Relaxed structures: Al2Ru

Films of Al2Ru with (110) faces were cut to different thicknesses. Each has the bulk's composition, and bare surfaces. The in-plane lattice was held at the bulk's, and all atoms relaxed.

The (110) surface of Al2Ru (Fm-3m), 4.1 Å film, relaxed in LDA (Quantum ESPRESSO):
6
Lattice="5.7684 0 0 0 4.0789 0 0 0 15.0394" pbc="T T F"
Al 1.359 0 6.581
Al 4.409 0 6.581
Ru 0 2.039 6.643
Ru 2.884 0 8.397
Al 1.525 2.039 8.458
Al 4.243 2.039 8.458

The (110) surface of Al2Ru (Fm-3m), 6.1 Å film, relaxed in LDA (Quantum ESPRESSO):
9
Lattice="5.7684 0 0 0 4.0789 0 0 0 17.0789" pbc="T T F"
Ru 0 2.039 6.452
Al 1.377 0 6.636
Al 4.392 0 6.636
Ru 2.884 0 8.539
Al 1.345 2.039 8.539
Al 4.424 2.039 8.539
Al 1.377 0 10.442
Al 4.392 0 10.442
Ru 0 2.039 10.627

The (110) surface of Al2Ru (Fm-3m), 8.2 Å film, relaxed in LDA (Quantum ESPRESSO):
12
Lattice="5.7684 0 0 0 4.0789 0 0 0 19.1183" pbc="T T F"
Ru 0 2.039 6.391
Al 1.368 0 6.671
Al 4.4 0 6.671
Al 1.396 2.039 8.444
Al 4.372 2.039 8.444
Ru 2.884 0 8.577
Ru 0 2.039 10.542
Al 1.488 0 10.675
Al 4.28 0 10.675
Al 1.516 2.039 12.447
Al 4.253 2.039 12.447
Ru 2.884 0 12.727

The (110) surface of Al2Ru (Fm-3m), 10.2 Å film, relaxed in LDA (Quantum ESPRESSO):
15
Lattice="5.7684 0 0 0 4.0789 0 0 0 21.1577" pbc="T T F"
Ru 0 2.039 6.463
Al 1.37 0 6.656
Al 4.398 0 6.656
Al 1.4 2.039 8.492
Al 4.369 2.039 8.492
Ru 2.884 0 8.552
Al 1.43 0 10.579
Al 4.339 0 10.579
Ru 0 2.039 10.579
Ru 2.884 0 12.606
Al 1.4 2.039 12.666
Al 4.369 2.039 12.666
Al 1.37 0 14.502
Al 4.398 0 14.502
Ru 0 2.039 14.695
